Relaxed structures: GeC

The crystal structure of GeC was changed from P63mc to wurtzite, rocksalt or zinc blende. The composition was held, and the atoms and the lattice relaxed within each structure's symmetry.

GeC (P63mc), started as P63mc, relaxed in rSCAN (GPAW):
{"group": "P6_3mc", "cell": {"a": 3.226, "c": 10.578}, "sites": [["C", "2a", 0, 0, 0.0006], ["C", "2b", "1/3", "2/3", 0.2499], ["Ge", "2a", 0, 0, 0.1876], ["Ge", "2b", "1/3", "2/3", 0.4378]]}

GeC (Fm-3m), relaxed in rSCAN (GPAW):
{"group": "Fm-3m", "cell": {"a": 4.328}, "sites": [["C", "4b", 0, 0, 0.5], ["Ge", "4a", 0, 0, 0]]}

GeC (F-43m), relaxed in rSCAN (GPAW):
{"group": "F-43m", "cell": {"a": 4.57}, "sites": [["C", "4a", 0, 0, 0], ["Ge", "4c", 0.25, 0.25, 0.25]]}
